Relaxed structures: Pb3SSeTe

Films of Pb3SSeTe with (010) faces were cut to different thicknesses. Each has the bulk's composition, and bare surfaces. Indices refer to the conventional cell of the ordered crystal (Imm2). The in-plane lattice was held at the bulk's, and all atoms relaxed.

The (010) surface of Pb3SSeTe (Imm2), 6.3 Å film, relaxed in PBE (GPAW):
12
Lattice="13.2894 0 0 0 4.4078 0 0 0 16.1538" pbc="T T F"
Te 4.496 0 6.204
Pb 2.075 2.204 6.531
Se 13.177 0 6.666
Pb 6.852 2.204 6.686
S 8.933 0 6.945
Pb 10.981 2.204 6.919
Pb 4.337 0 9.235
S 2.288 2.204 9.209
Pb 0.207 0 9.468
Se 6.532 2.204 9.488
Pb 8.719 0 9.623
Te 11.141 2.204 9.95

The (010) surface of Pb3SSeTe (Imm2), 9.5 Å film, relaxed in PBE (GPAW):
18
Lattice="13.2894 0 0 0 4.4078 0 0 0 19.3076" pbc="T T F"
Te 4.559 0 6.392
Se 0.037 0 6.611
Pb 10.836 2.204 6.556
S 9.05 0 6.734
Pb 6.707 2.204 6.676
Pb 1.971 2.204 6.777
Pb 0.148 0 9.654
Pb 4.352 0 9.654
Pb 8.775 0 9.654
S 2.311 2.204 9.654
Se 6.607 2.204 9.654
Te 11.161 2.204 9.654
Pb 1.971 2.204 12.53
S 9.05 0 12.574
Pb 6.707 2.204 12.632
Se 0.037 0 12.696
Pb 10.836 2.204 12.751
Te 4.559 0 12.916

The (010) surface of Pb3SSeTe (Imm2), 12.6 Å film, relaxed in PBE (GPAW):
24
Lattice="13.2894 0 0 0 4.4078 0 0 0 22.4614" pbc="T T F"
Te 4.514 0 6.129
Se 13.226 0 6.644
Pb 2.048 2.204 6.585
Pb 6.77 2.204 6.586
Pb 10.937 2.204 6.746
S 8.978 0 6.838
Pb 4.331 0 9.266
S 2.318 2.204 9.306
Se 6.565 2.204 9.445
Pb 0.189 0 9.508
Pb 8.711 0 9.545
Te 11.149 2.204 9.793
Te 4.504 0 12.669
Pb 2.066 2.204 12.916
Se 13.21 0 13.016
Pb 6.834 2.204 12.953
S 8.963 0 13.156
Pb 10.976 2.204 13.196
S 2.333 2.204 15.623
Pb 4.292 0 15.715
Se 6.581 2.204 15.817
Pb 0.125 0 15.875
Pb 8.693 0 15.876
Te 11.159 2.204 16.332
